Crystal record: CaZn3SSe3 (P3m1)

CaZn3SSe3 was modelled from MgZn3SSe3 (P3m1; itself made from ZnSe by substitution) by replacing Mg by Ca.

How was it computed?
Our DFT code relaxed the cell in r2SCAN, with our DFT code's soft PAW datasets, plane waves to 500 eV, Gaussian smearing of 0.02 eV. That geometry also served for the hybrid HSE06 (VASP). A copy was also relaxed with PBEsol (our DFT code).

Computing times, on virtual CPUs of a shared Intel Xeon server
Method | k-points | One run
r2SCAN (our DFT code) | 7×7×2 | 2.1 min on 1 CPU
PBEsol (our DFT code) | 7×7×2 | 72 s on 1 CPU
r2SCAN+D4 (our DFT code) | 7×7×2 | 2.4 min on 2 CPUs
SCAN+rVV10 (VASP) | 7×7×2 | not given
HSE06 (VASP) | 5×5×2 | not given
DD-RSH-CAM (our DFT code) | 4×4×1 | 2.3 min on 1 CPU
One run is the wall time to compute the 8-atom cell from scratch, at fixed geometry with those k-points, plus any analysis of its bands, orbitals and charges, which differs between methods. One run of DD-RSH-CAM (our DFT code) leaves out the run for its permittivity. Semilocal runs correct the energies, forces and stresses of HSE06 (VASP) for a coarse k-mesh, and a single run's time leaves them out.

A machine-learned potential finds that this structure, once disturbed, distorts and gains at least 34 meV per atom. The formation energy's elemental references include the S8 molecule. The HSE06 k-mesh is coarse, which can put its gap about 0.05 eV off.

Where are the atoms?
The crystal is trigonal (P3m1). Its primitive cell in fractional coordinates:
a, b, c = 4.053, 4.053, 13.784 Å; α, β, γ = 90°, 90°, 120°
Ca 0.6667 0.3333 0.7565
S 0.3333 0.6667 0.1961
Zn 0.3333 0.6667 0.0271
Zn 0.6667 0.3333 0.2445
Zn 0.3333 0.6667 0.4804
Se 0.6667 0.3333 0.4228
Se 0.3333 0.6667 0.6574
Se 0.6667 0.3333 0.9651

What does the calculation predict?
Property | r2SCAN | HSE06 | PBEsol
Band gap (eV) | 1.96 | 2.47 | 1.38
Formation energy (eV/atom) | −1.086 | n/a | −0.892
Volume per atom (Å³) | 24.51 | n/a | 23.97
Harmonic-mean electron mass (m_e) | 0.173 | n/a | 0.141
Harmonic-mean hole mass (m_e) | 0.62 | n/a | 0.55

In r2SCAN the gap is nearly direct; the valence edge is mainly Se p; the conduction edge is mainly Zn s and Se s.

What is known of its stability?
At 0 K, r2SCAN finds a vibration that is very soft or unstable.